Relaxed structures: Ag8SeTe3

In Ag8SeTe3, one Te atom in 6 (site 1 of 3) was replaced by P, Cl or Br. All runs used one cell of 24 atoms, in which the atoms and the lattice relaxed.

Ag8SeTe3 (P1), relaxed in r2SCAN+D4:
24
Lattice="-4.5594 7.2664 -0.031 -4.6794 -7.2604 -0.0025 -4.5826 0.837 8.139" pbc="T T T"
Ag -6.955 -1.297 0.959
Ag -2.336 -1.3 0.976
Se -4.692 -2.734 1.124
Se -4.632 4.529 1.11
Ag -5.768 -5.351 2.307
Ag -5.708 1.913 2.292
Ag -9.247 -0.726 2.83
Ag -4.628 -0.729 2.847
Ag -7.542 -3.078 3.191
Ag -7.482 4.186 3.177
Te -8.101 1.522 3.906
Te -3.482 1.519 3.922
Te -10.515 -1.964 5.116
Te -5.896 -1.967 5.133
Ag -9.604 2.69 5.91
Ag -4.984 2.687 5.927
Ag -11.413 0.377 6.208
Ag -6.794 0.374 6.225
Ag -8.171 -2.105 6.828
Ag -8.111 5.158 6.813
Te -11.571 2.496 7.977
Te -6.952 2.493 7.994
Ag -9.21 0.804 8.085
Ag -4.59 0.801 8.102

P substituting for Te (site 1 of 3) in Ag8SeTe3 (P1), 1 in 6, relaxed in r2SCAN:
24
Lattice="-4.7397 7.4522 0.049 -4.646 -7.3104 0.0043 -4.7435 0.9591 7.8676" pbc="T T T"
Te -6.854 1.698 0.177
Ag -2.253 -1.371 0.786
Se -4.637 -2.676 0.898
Ag -6.967 -1.125 1.069
Se -4.692 4.819 1.217
Ag -5.623 -5.199 2.319
Ag -4.519 -0.786 2.748
Ag -9.251 -0.369 2.793
Ag -6.284 1.545 3.016
Ag -8.005 3.967 3.175
Ag -7.825 -2.902 3.387
Te -3.543 1.61 3.76
P -8.573 1.643 4.019
Te -6.306 5.553 4.783
Te -5.9 -1.845 5.053
Ag -5.299 2.954 5.445
Ag -9.883 2.901 5.701
Ag -7.022 0.622 5.797
Ag -11.712 0.608 6.092
Ag -8.473 -1.871 6.211
Ag -8.214 5.313 6.808
Ag -9.329 -6.212 7.712
Ag -9.294 0.958 7.734
Te -7.027 2.698 7.745

P substituting for Te (site 1 of 3) in Ag8SeTe3 (P1), 1 in 6, relaxed in PBEsol:
24
Lattice="-4.6454 7.2944 0.056 -4.5193 -7.1337 0.004 -4.64 0.9526 7.7699" pbc="T T T"
Te -6.731 1.753 0.221
Se -4.609 -2.66 0.841
Ag -2.217 -1.399 0.788
Ag -6.833 -1.051 1.107
Se -4.628 4.64 1.238
Ag -5.452 -5.012 2.233
Ag -4.367 -0.811 2.692
Ag -9.087 -0.329 2.73
Ag -6.133 1.428 2.996
Ag -7.748 3.877 3.046
Ag -7.715 -2.8 3.431
Te -3.376 1.549 3.686
P -8.399 1.642 3.986
Te -6.175 5.467 4.708
Te -5.705 -1.77 4.974
Ag -5.152 2.894 5.319
Ag -6.874 0.634 5.75
Ag -9.613 2.885 5.715
Ag -11.434 0.67 6.055
Ag -8.246 -1.836 6.158
Ag -8.048 5.265 6.749
Ag -9.132 -6.064 7.586
Te -6.884 2.738 7.603
Ag -9.082 0.983 7.696

Br substituting for Te (site 1 of 3) in Ag8SeTe3 (P1), 1 in 6, relaxed in r2SCAN:
24
Lattice="-4.367 7.1304 -0.1268 -4.8194 -7.3374 0.0368 -4.4876 0.6514 8.1286" pbc="T T T"
Ag -9.097 -0.245 -0.088
Te -6.693 1.186 0.451
Ag -6.876 -1.956 0.608
Se -4.687 4.489 0.93
Se -4.474 -2.95 1.241
Ag -2.373 -0.835 1.372
Ag -5.712 -5.328 1.936
Ag -5.119 -0.394 2.389
Ag -7.768 -3.487 2.915
Ag -9.154 -0.966 2.876
Ag -5.631 2.535 2.907
Ag -7.626 4.59 3.521
Te -3.131 1.143 3.673
Br -8.215 1.302 3.971
Te -6.006 -2.376 4.791
Te -10.23 -2.307 5.229
Ag -4.701 2.291 5.773
Ag -11.48 0.201 6.143
Ag -6.396 -0.12 6.196
Ag -9.665 2.579 6.319
Ag -8.072 5.081 6.445
Ag -7.707 -2.707 7.049
Ag -8.99 -0.014 7.56
Te -6.934 2.127 7.624

Br substituting for Te (site 1 of 3) in Ag8SeTe3 (P1), 1 in 6, relaxed in PBEsol:
24
Lattice="-4.2663 6.9551 -0.1385 -4.7141 -7.1611 0.0139 -4.3548 0.6376 7.9914" pbc="T T T"
Te -6.594 1.193 0.461
Ag -6.725 -1.913 0.573
Se -4.638 4.29 0.844
Se -4.362 -2.927 1.197
Ag -2.319 -0.804 1.362
Ag -5.541 -5.264 1.901
Ag -5.048 -0.399 2.356
Ag -8.861 -0.945 2.731
Ag -7.598 -3.46 2.774
Ag -5.519 2.442 2.935
Ag -7.453 4.522 3.458
Te -3.018 1.071 3.61
Br -7.979 1.288 3.934
Te -5.88 -2.308 4.627
Te -9.928 -2.225 5.078
Ag -4.503 2.273 5.715
Ag -6.239 -0.069 6.035
Ag -11.175 0.216 6.026
Ag -9.435 2.539 6.197
Ag -7.872 4.951 6.3
Ag -7.493 -2.631 6.894
Ag -8.756 0.013 7.45
Te -6.766 2.145 7.496
Ag -13.279 0.356 7.863

Br substituting for Te (site 1 of 3) in Ag8SeTe3 (P1), 1 in 6, relaxed in r2SCAN+D4:
24
Lattice="-4.3288 7.0665 -0.1259 -4.7773 -7.2719 0.0292 -4.4421 0.6497 8.0894" pbc="T T T"
Te -6.657 1.175 0.452
Ag -6.821 -1.958 0.595
Se -4.68 4.422 0.914
Se -4.421 -2.927 1.228
Ag -2.364 -0.813 1.386
Ag -5.64 -5.286 1.923
Ag -5.116 -0.394 2.393
Ag -9.035 -0.945 2.834
Ag -7.709 -3.47 2.881
Ag -5.594 2.508 2.913
Ag -7.558 4.565 3.523
Te -3.088 1.116 3.65
Br -8.11 1.309 3.968
Te -5.957 -2.345 4.739
Te -10.101 -2.266 5.194
Ag -4.622 2.293 5.765
Ag -6.338 -0.084 6.126
Ag -11.376 0.207 6.11
Ag -9.582 2.556 6.282
Ag -7.999 5.026 6.408
Ag -7.612 -2.691 7.01
Ag -8.904 -0.022 7.516
Te -6.884 2.138 7.591
Ag -13.481 0.383 7.985
